Relaxed structures: Ga7As3PSb3

In Ga7As3PSb3, one Ga atom in 14 (site 4 of 7) was replaced by Be or Si. All runs used one cell of 28 atoms, in which the atoms and the lattice relaxed.

Ga7As3PSb3 (P1), relaxed in r2SCAN:
28
Lattice="-5.4509 3.1433 -6.7305 -0.0024 6.2942 6.736 5.457 3.1441 -6.7351" pbc="T T T"
As -0.002 6.295 -12.979
Ga -0.009 6.231 -10.506
Ga -0.805 3.949 -7.391
Ga 2.497 6.778 -7.289
Ga -1.614 8.16 -7.331
Sb 1.581 4.497 -6.388
Sb -2.354 5.814 -6.385
Sb 0.78 8.561 -6.352
Ga -1.616 1.87 -3.966
Ga -2.958 9.925 -3.919
Ga 1.581 4.633 -3.762
Ga -2.239 5.742 -3.76
Ga 0.613 8.542 -3.725
As 3.917 4.937 -3.062
Sb 0.778 2.27 -2.987
As -3.122 3.573 -3.019
Sb -3.874 7.644 -3.018
Sb 3.099 8.961 -3.02
P -0.78 10.346 -3.037
As -0.006 6.299 -2.878
Ga 0.611 2.251 -0.36
Ga -0.013 6.235 -0.405
Ga -3.875 7.779 -0.392
Ga 3.213 8.889 -0.394
P -0.782 4.055 0.328
As 2.33 6.721 0.347
As -1.538 8.084 0.308
Ga -0.809 3.952 2.71

Be substituting for Ga (site 4 of 7) in Ga7As3PSb3 (P1), 1 in 14, relaxed in PBE:
28
Lattice="-5.478 3.1461 -6.7568 -0.0083 6.3121 6.7728 5.5018 3.1503 -6.7742" pbc="T T T"
As 0.014 6.292 -13.034
Ga 0.05 6.25 -10.527
Ga -0.751 3.972 -7.417
Be 2.584 6.809 -7.334
Ga -1.559 8.194 -7.339
Sb 1.651 4.681 -6.486
Sb -2.379 5.826 -6.41
Sb 0.914 8.442 -6.438
Ga -1.662 1.908 -3.96
Ga -2.957 9.948 -3.926
Ga 1.594 4.651 -3.837
Ga -2.26 5.702 -3.761
Ga 0.625 8.559 -3.798
As 3.944 4.946 -3.073
P -0.766 10.367 -3.051
Sb 0.779 2.272 -3.012
Sb -3.914 7.646 -3.032
Sb 3.124 8.981 -3.028
As -0.009 6.312 -2.892
As -3.141 3.572 -2.842
Ga 0.574 2.284 -0.36
Ga -0.045 6.199 -0.388
Ga -3.904 7.754 -0.378
Ga 3.203 8.952 -0.375
P -0.93 4.035 0.279
As -1.54 8.116 0.325
As 2.334 6.736 0.354
Ga -0.834 3.954 2.672

Si substituting for Ga (site 4 of 7) in Ga7As3PSb3 (P1), 1 in 14, relaxed in PBE:
28
Lattice="-5.5304 3.2066 -6.8045 -0.0371 6.4179 6.8366 5.5495 3.1749 -6.8348" pbc="T T T"
As 0.034 6.362 -13.135
Ga -0.02 6.317 -10.611
Ga -0.833 4.048 -7.509
Si 2.53 6.886 -7.367
Ga -1.656 8.286 -7.408
Sb 1.628 4.591 -6.486
Sb -2.425 5.909 -6.441
Sb 0.819 8.683 -6.435
Ga 4.675 7.194 -4.089
Ga -1.621 1.903 -3.991
Ga -3.02 10.11 -3.956
Ga 1.605 4.733 -3.799
Ga -2.286 5.864 -3.77
Ga 0.623 8.687 -3.744
Sb 0.818 2.31 -3.05
As 3.977 4.998 -3.1
Sb -3.964 7.791 -3.075
Sb 3.144 9.11 -3.056
P -0.809 10.515 -3.08
As -3.16 3.644 -2.973
As -0.015 6.414 -2.91
Ga 0.582 2.267 -0.391
Ga -0.057 6.366 -0.403
Ga -3.934 7.937 -0.41
Ga 3.259 9.039 -0.397
P -0.877 4.104 0.302
As -1.574 8.264 0.336
As 2.348 6.832 0.355

Si substituting for Ga (site 4 of 7) in Ga7As3PSb3 (P1), 1 in 14, relaxed in r2SCAN:
28
Lattice="-5.4623 3.1631 -6.7294 -0.031 6.3345 6.7584 5.4781 3.1364 -6.7547" pbc="T T T"
As 0.028 6.283 -12.984
Ga -0.021 6.239 -10.494
Ga -0.822 3.991 -7.42
Si 2.497 6.8 -7.289
Ga -1.638 8.181 -7.327
Sb 1.605 4.529 -6.409
Sb -2.391 5.832 -6.369
Sb 0.801 8.577 -6.361
Ga -1.604 1.875 -3.953
Ga 4.624 7.101 -4.036
Ga -2.982 9.979 -3.917
Ga 1.586 4.671 -3.756
Ga -2.252 5.785 -3.731
Ga 0.614 8.572 -3.703
As 3.926 4.936 -3.063
Sb 0.802 2.281 -3.014
As -3.122 3.596 -2.95
Sb -3.909 7.689 -3.036
Sb 3.105 8.992 -3.02
P -0.797 10.381 -3.044
As -0.013 6.329 -2.874
Ga 0.58 2.236 -0.384
Ga -0.048 6.286 -0.398
Ga -3.883 7.835 -0.403
Ga 3.223 8.922 -0.391
P -0.856 4.054 0.302
As -1.552 8.153 0.33
As 2.321 6.746 0.351
